Relaxed structures: In7As6Sb

One point defect at a time was put into In7As6Sb: In vacancy (site 4 of 4); As-on-In antisite (site 4 of 4); Cu interstitial. The perfect cell has 28 atoms. Its lattice was held, and the atoms relaxed.

A neutral In vacancy (site 4 of 4) in In7As6Sb (I-4m2), 28-atom cell, spin-polarized, relaxed in r2SCAN:
27
Lattice="-4.3783 4.3783 0 -4.3783 -4.3783 0 2.1892 2.1892 21.4963" pbc="T T T"
Sb -5.863 2.189 0.223
Sb -2.894 2.189 0.223
In -4.378 -2.189 2.363
As -4.379 0.279 2.976
As -4.378 4.099 2.976
In -6.567 0 4.554
In -2.189 0 4.553
As -2.188 -2.188 6.102
As -2.19 2.188 6.102
In -4.378 -2.189 7.63
In -4.378 2.189 7.629
As -4.381 0 9.164
As -4.375 4.378 9.164
In -6.567 0 10.698
In -2.189 0 10.684
As -2.189 -2.182 12.224
As -2.189 2.182 12.224
In -4.378 2.189 13.751
In 0 2.189 13.752
As -4.412 0 15.286
As -4.345 4.378 15.286
In -2.189 0 16.741
In -2.189 4.378 16.889
As -2.189 -2.112 18.357
As -2.189 2.112 18.357
In -4.378 2.189 19.91
In 0 2.189 19.91

A neutral In vacancy (site 4 of 4) in In7As6Sb (I-4m2), 28-atom cell, spin-polarized, relaxed in PBEsol:
27
Lattice="-4.3656 4.3656 0 -4.3656 -4.3656 0 2.1828 2.1828 21.3667" pbc="T T T"
Sb -5.848 2.183 0.317
Sb -2.883 2.182 0.317
In -4.366 -2.183 2.255
As -4.366 0.312 2.858
As -4.365 4.054 2.858
In -6.548 0 4.448
In -2.183 0 4.447
As -2.186 -2.182 5.998
As -2.18 2.182 5.998
In -4.366 -2.183 7.546
In -4.366 2.183 7.535
As -4.369 0.003 9.078
As -4.363 4.363 9.078
In -6.548 0 10.622
In -2.183 0 10.608
As -2.183 -2.176 12.154
As -2.182 2.176 12.154
In -4.366 2.183 13.687
In 0 2.183 13.689
As -4.399 0 15.233
As -4.332 4.365 15.233
In -2.183 0 16.691
In -2.183 4.366 16.844
As -2.183 -2.106 18.325
As -2.183 2.106 18.325
In -4.366 2.183 19.877
In 0 2.183 19.876

A neutral As-on-In antisite (site 4 of 4) in In7As6Sb (I-4m2), 28-atom cell, relaxed in r2SCAN:
28
Lattice="-4.3783 4.3783 0 -4.3783 -4.3783 0 2.1892 2.1892 21.4963" pbc="T T T"
Sb -6.513 2.189 0.016
Sb -2.244 2.189 0.016
In -4.378 -2.189 1.733
As -4.378 2.189 1.758
As -4.378 -0.015 3.23
As 0 0.015 3.23
In -6.567 0 4.738
In -2.189 0 4.737
As -6.565 2.189 6.24
As -2.192 2.189 6.24
In -4.378 -2.189 7.738
In -4.378 2.189 7.747
As -4.379 -0.002 9.243
As 0.001 0.002 9.243
In -2.189 0 10.744
In -2.189 4.378 10.747
As -2.189 -2.188 12.249
As -2.189 2.188 12.249
In -4.378 2.189 13.748
In 0 2.189 13.748
As -4.383 0 15.255
As -4.374 4.378 15.255
In -2.189 0 16.741
In -2.189 4.378 16.759
As -2.189 -2.179 18.261
As -2.189 2.179 18.261
In -4.378 2.189 19.764
In 0 2.189 19.764

A neutral As-on-In antisite (site 4 of 4) in In7As6Sb (I-4m2), 28-atom cell, relaxed in PBEsol:
28
Lattice="-4.3656 4.3656 0 -4.3656 -4.3656 0 2.1828 2.1828 21.3667" pbc="T T T"
Sb -6.492 2.183 0.019
Sb -2.239 2.183 0.019
In -4.366 -2.183 1.72
As -4.366 2.183 1.749
As -4.366 -0.006 3.203
As 0 0.006 3.203
In -6.548 0 4.704
In -2.183 0 4.704
As -2.183 -2.183 6.197
As -2.182 2.183 6.197
In -4.366 -2.183 7.692
In -4.366 2.183 7.695
As -4.366 0 9.185
As -4.365 4.366 9.185
In -2.183 0 10.678
In -2.183 4.366 10.682
As -2.183 -2.181 12.176
As -2.183 2.181 12.176
In -4.366 2.183 13.667
In 0 2.183 13.667
As -4.371 0 15.166
As -4.36 4.366 15.166
In -2.183 0 16.643
In -2.183 4.366 16.664
As -2.183 -2.17 18.156
As -2.183 2.17 18.156
In -4.366 2.183 19.65
In 0 2.183 19.649

A neutral Cu interstitial in In7As6Sb (I-4m2), 28-atom cell, relaxed in r2SCAN:
29
Lattice="-4.3783 4.3783 0 -4.3783 -4.3783 0 2.1892 2.1892 21.4963" pbc="T T T"
In -4.454 -2.254 1.715
In -4.454 2.107 1.869
As -4.454 -0.105 3.269
As -0.075 -0.033 3.251
In -6.649 -0.057 4.774
In -2.258 -0.058 4.773
As -2.26 -2.244 6.252
As -2.269 2.134 6.25
In -4.455 -2.234 7.743
In -4.453 2.14 7.752
As -4.456 -0.046 9.234
As -0.074 -0.043 9.23
In -2.263 -0.039 10.717
In -2.266 4.345 10.724
As -2.264 -2.219 12.216
As -2.265 2.153 12.206
In -4.448 2.167 13.696
In -0.081 2.168 13.696
As -4.467 -0.019 15.198
As -0.062 -0.019 15.198
In -2.264 -0.038 16.647
In -2.265 4.349 16.711
As -2.264 -2.17 18.239
As -2.265 2.135 18.168
In -4.378 2.074 19.715
In -0.152 2.074 19.715
Cu -2.265 -0.787 20.313
Sb -4.386 4.301 21.473
Sb -0.143 4.3 21.473

A neutral Cu interstitial in In7As6Sb (I-4m2), 28-atom cell, relaxed in PBEsol:
29
Lattice="-4.3656 4.3656 0 -4.3656 -4.3656 0 2.1828 2.1828 21.3667" pbc="T T T"
In -4.441 -2.256 1.659
In -4.441 2.097 1.888
As -4.441 -0.132 3.238
As -0.075 -0.02 3.224
In -6.628 -0.062 4.738
In -2.253 -0.063 4.736
As -2.25 -2.242 6.209
As -2.266 2.122 6.208
In -4.442 -2.231 7.69
In -4.44 2.131 7.707
As -4.444 -0.051 9.178
As -0.072 -0.044 9.174
In -2.257 -0.042 10.653
In -2.259 4.33 10.664
As -2.257 -2.214 12.146
As -2.259 2.142 12.137
In -4.436 2.16 13.621
In -0.08 2.161 13.619
As -4.461 -0.019 15.115
As -0.055 -0.018 15.114
In -2.258 -0.036 16.545
In -2.258 4.329 16.634
As -2.257 -2.155 18.135
As -2.258 2.115 18.081
In -4.38 2.062 19.607
In -0.135 2.062 19.606
Cu -2.258 -0.671 20.135
Sb -4.347 4.278 21.346
Sb -0.169 4.278 21.345
